Relaxed structures: CsRbAg4I6

A uniaxial stress strained CsRbAg4I6 along [010]. Positive strain is tensile. Indices refer to the conventional cell of the ordered crystal (Amm2). The atoms and the rest of the lattice relaxed, so that the only stress is the imposed one.

CsRbAg4I6 (Amm2), -2.4% uniaxial strain along [010], relaxed in PBEsol (VASP):
{"group": "Amm2", "cell": {"a": 5.837, "b": 10.931, "c": 14.15}, "sites": [["Ag", "8f", 0.2492, 0.1781, 0.0005], ["Cs", "2a", 0, 0, 0.2944], ["I", "2a", 0, 0, 0.8865], ["I", "2b", 0.5, 0, 0.1129], ["I", "4d", 0, 0.1968, 0.6365], ["I", "4e", 0.5, 0.2078, 0.3591], ["Rb", "2b", 0.5, 0, 0.7129]]}

CsRbAg4I6 (Amm2), -1.2% uniaxial strain along [010], relaxed in PBEsol (VASP):
{"group": "Amm2", "cell": {"a": 5.817, "b": 11.066, "c": 14.073}, "sites": [["Ag", "8f", 0.2493, 0.1774, 0.0006], ["Cs", "2a", 0, 0, 0.2957], ["I", "2a", 0, 0, 0.8868], ["I", "2b", 0.5, 0, 0.1128], ["I", "4d", 0, 0.1975, 0.6366], ["I", "4e", 0.5, 0.209, 0.3584], ["Rb", "2b", 0.5, 0, 0.7124]]}

CsRbAg4I6 (Amm2), +1.2% uniaxial strain along [010], relaxed in PBEsol (VASP):
{"group": "Amm2", "cell": {"a": 5.782, "b": 11.334, "c": 13.924}, "sites": [["Ag", "8f", 0.2495, 0.1756, 0.0006], ["Cs", "2a", 0, 0, 0.299], ["I", "2a", 0, 0, 0.8872], ["I", "2b", 0.5, 0, 0.1126], ["I", "4d", 0, 0.1988, 0.6365], ["I", "4e", 0.5, 0.2115, 0.3573], ["Rb", "2b", 0.5, 0, 0.7112]]}

CsRbAg4I6 (Amm2), +2.4% uniaxial strain along [010], relaxed in PBEsol (VASP):
{"group": "Amm2", "cell": {"a": 5.766, "b": 11.469, "c": 13.843}, "sites": [["Ag", "8f", 0.2496, 0.1745, 0.0006], ["Cs", "2a", 0, 0, 0.3014], ["I", "2a", 0, 0, 0.8871], ["I", "2b", 0.5, 0, 0.1129], ["I", "4d", 0, 0.1994, 0.6363], ["I", "4e", 0.5, 0.2128, 0.3567], ["Rb", "2b", 0.5, 0, 0.7103]]}

CsRbAg4I6 (Amm2), +2.4% uniaxial strain along [010], other dimensions held, relaxed in PBEsol (VASP):
{"group": "Amm2", "cell": {"a": 5.799, "b": 11.469, "c": 13.994}, "sites": [["Ag", "8f", 0.2495, 0.1746, 0.0005], ["Cs", "2a", 0, 0, 0.298], ["I", "2a", 0, 0, 0.8882], ["I", "2b", 0.5, 0, 0.1114], ["I", "4d", 0, 0.2009, 0.6356], ["I", "4e", 0.5, 0.2132, 0.3582], ["Rb", "2b", 0.5, 0, 0.7128]]}
